Relaxed structures: CaSb2

One point defect at a time was put into CaSb2: Ca vacancy; Sb vacancy (8-fold site). The perfect cell has 24 atoms. Its lattice was held, and the atoms relaxed.

CaSb2 (P21/m), relaxed in PBEsol:
{"group": "P2_1/m", "cell": {"a": 4.594, "b": 4.237, "c": 8.665, "beta": 105.32}, "sites": [["Ca", "2e", 0.1038, 0.75, 0.7067], ["Sb", "2e", 0.2554, 0.25, 0.0135], ["Sb", "2e", 0.4376, 0.75, 0.3758]]}

A neutral Ca vacancy in CaSb2 (P21/m), 24-atom cell, relaxed in PBEsol:
23
Lattice="2.1466 0 -8.3987 9.1867 0 -0.1732 -4.5934 -8.4731 0.0866" pbc="T T T"
Sb 0.847 -3.176 -8.25
Sb 5.44 -3.186 -8.337
Sb 5.477 -7.418 -8.208
Sb 0.772 -7.418 -8.081
Ca 7.852 -3.124 -6.025
Ca 3.258 -7.418 -5.913
Ca 3.258 -3.238 -5.939
Sb 5.458 -0.993 -5.351
Sb 0.865 -5.369 -5.265
Sb 5.687 -5.369 -5.333
Sb 1.094 -0.993 -5.247
Sb 1.151 -3.183 -3.256
Sb 5.745 -3.179 -3.343
Sb 1.159 -7.418 -3.186
Sb 5.762 -7.418 -3.24
Ca 8.08 -1.058 -2.628
Ca 3.466 -1.05 -2.565
Ca -1.128 -5.312 -2.478
Ca 3.487 -5.304 -2.541
Sb 5.885 -1.035 -0.259
Sb 1.292 -5.327 -0.173
Sb 5.874 -5.292 -0.237
Sb 1.281 -1.07 -0.15

A neutral Sb vacancy (8-fold site) in CaSb2 (P21/m), 24-atom cell, relaxed in PBEsol:
23
Lattice="2.1466 0 -8.3987 9.1867 0 -0.1732 -4.5934 -8.4731 0.0866" pbc="T T T"
Sb 5.585 -7.414 -8.414
Sb 5.576 -3.31 -8.429
Sb 0.983 -3.044 -8.342
Ca 7.925 -3.171 -6.086
Ca 3.357 -7.414 -6.002
Ca 3.331 -3.184 -5.999
Ca -1.275 -7.414 -5.944
Sb 5.629 -1.019 -5.269
Sb 1.036 -5.336 -5.182
Sb 5.659 -5.32 -5.244
Sb 1.065 -1.035 -5.158
Sb 5.689 -3.189 -3.199
Sb 5.727 -7.414 -3.098
Sb 1.096 -3.166 -3.112
Sb 1.064 -7.414 -3.036
Ca 7.984 -1.052 -2.677
Ca 3.39 -5.302 -2.59
Ca 3.418 -1.121 -2.49
Ca -1.175 -5.234 -2.403
Sb 5.702 -5.308 -0.28
Sb 1.207 -5.336 -0.159
Sb 1.109 -1.047 -0.193
Sb 5.801 -1.019 -0.246
